Computed properties of La2OTe2 (Ibam)

La2OTe2 was built from La2OSe2 (Ibam) by replacing Se by Te.

HSE06: hybrid DFT (our DFT code), gave the structure
r2SCAN: meta-GGA DFT (our DFT code), relaxed for itself
DD-PBE0+SOC: dielectric-dependent hybrid DFT (our DFT code), at the HSE06 geometry
MACE-MPA-0: machine-learned potential, relaxed for itself

Computing times, on virtual CPUs of a shared AMD EPYC server
Method | k-points | One run
HSE06 (our DFT code) | 6×6×6 | 66 s on 8 CPUs
r2SCAN (our DFT code) | 6×6×6 | 1.8 min on 1 CPU
TM (VASP) | 6×6×6 | not given
r2SCAN+D3(BJ)-ATM (our DFT code) | 6×6×6 | 1.8 min on 2 CPUs
DD-PBE0+SOC (our DFT code) | 4×4×4 | 2.4 min on 12 CPUs
MACE-MPA-0 | n/a | under 1 s on 1 CPU
One run is the wall time to compute the 10-atom cell from scratch, at fixed geometry with those k-points, plus any analysis of its bands, orbitals and charges, which differs between methods. One run of DD-PBE0+SOC (our DFT code) leaves out the run for its permittivity.

DD-PBE0 is a dielectric-dependent global hybrid on PBE, whose share of exact exchange is 1/ε∞. By the cell's electronic permittivity in r2SCAN, 1/ε∞ is 12.8%.

The crystal is orthorhombic (Ibam). Its primitive cell in extended XYZ format, in Å:
10
Lattice="-3.4468 6.4813 3.1518 3.4468 -6.4813 3.1518 3.4468 6.4813 -3.1518" pbc="T T T"
O 0 0 4.728
O 0 0 1.576
Te 1.167 4.568 3.152
Te 2.28 1.913 0
Te 1.167 8.394 0
Te 2.28 -1.913 3.152
La 1.289 1.285 3.152
La 2.158 5.197 0
La -2.158 5.197 3.152
La 5.605 1.285 0

La has 2 O at 2.41 and 6 Te at 3.29 to 3.62 Å.

Band gap (eV): HSE06 gives 0.82, r2SCAN gives 0.63, DD-PBE0+SOC gives 0.63
Formation energy (eV/atom): HSE06 gives −2.477, r2SCAN gives −2.551, MACE-MPA-0 gives −2.349
Volume per atom (Å³): HSE06 gives 28.16, r2SCAN gives 28.49, MACE-MPA-0 gives 28.27
Bulk modulus (GPa): MACE-MPA-0 gives 56
Harmonic-mean electron mass (m_e): r2SCAN gives 0.389
Harmonic-mean hole mass (m_e): r2SCAN gives 0.41
Shear modulus (GPa): MACE-MPA-0 gives 20

In HSE06 the gap is indirect. PBEsol in our DFT code disagrees on the band gap, giving 0.11 eV. AM05 in the program VASP disagrees on the band gap, giving 0.16 eV.

At 0 K, PBEsol in our DFT code finds no imaginary vibration at the zone centre.